Crystal record: ZrTa3B4 (Pmm2)

The starting structure is a calculated one, made by putting other elements into a structure from the Materials Project or the Crystallography Open Database and relaxing it with the learned potential PET-OMat.

We optimised the atoms and lattice with plane-wave r2SCAN in our DFT code, keeping the symmetry. For comparison we relaxed it with PBEsol (our DFT code).

Computing times, on virtual CPUs of a shared AMD EPYC server
Method | k-points | One run
r2SCAN (our DFT code) | 12×11×4 | 79 s on 1 CPU
PBEsol (our DFT code) | 12×11×4 | 45 s on 1 CPU
LAK (VASP) | 12×11×4 | not given
HSE06 (our DFT code) | 10×9×3 | 89 s on 2 CPUs
One run is the wall time to compute the 8-atom cell from scratch, at fixed geometry with those k-points, plus any analysis of its bands, orbitals and charges, which differs between methods.

The resistivity is only the part that phonons cause in a perfect, ordered crystal, by the Boltzmann equation with harmonic phonons and no thermal expansion. In tests, half of 74 compounds measured 1.1 to 2 times r2SCAN's value, or 1.2 to 2.1 times PBEsol's, in part from their defects. A quarter measured more, carbides often several times as much, and a few about a third less than was computed. Spin-orbit coupling is left out, and can matter with Ta: in tests with Ta, W, Re, Ir and Pt, leaving it out put the resistivity 4 to 36% low. The mean over directions is the inverse of the mean conductivity, and is near a polycrystal's value.

Method | Formation energy (eV/atom) | Volume per atom (Å³) | Resistivity from phonons at 300 K (mean over directions), in μΩ cm | Bulk modulus (GPa)
r2SCAN | −0.838 | 11.75 | 15.9 | n/a
PBEsol | −0.834 | 11.58 | 14.7 | 267

It has no band gap in r2SCAN, and the states at the Fermi level are mainly Ta d. It has none in HSE06 either.

At 0 K, r2SCAN finds no imaginary vibration in a supercell of 256 atoms.

data_ZrTa3B4
_symmetry_space_group_name_H-M 'Pmm2'
_symmetry_Int_Tables_number 25
_cell_length_a 3.17
_cell_length_b 3.325
_cell_length_c 8.922
_cell_angle_alpha 90
_cell_angle_beta 90
_cell_angle_gamma 90
loop_
_atom_site_label
_atom_site_fract_x
_atom_site_fract_y
_atom_site_fract_z
B1 0 0 0.2996
B2 0 0.5 0.787
B3 0.5 0 0.4158
B4 0.5 0.5 0.8964
Zr1 0 0 0.0001
Ta1 0 0.5 0.4993
Ta2 0.5 0 0.7037
Ta3 0.5 0.5 0.2173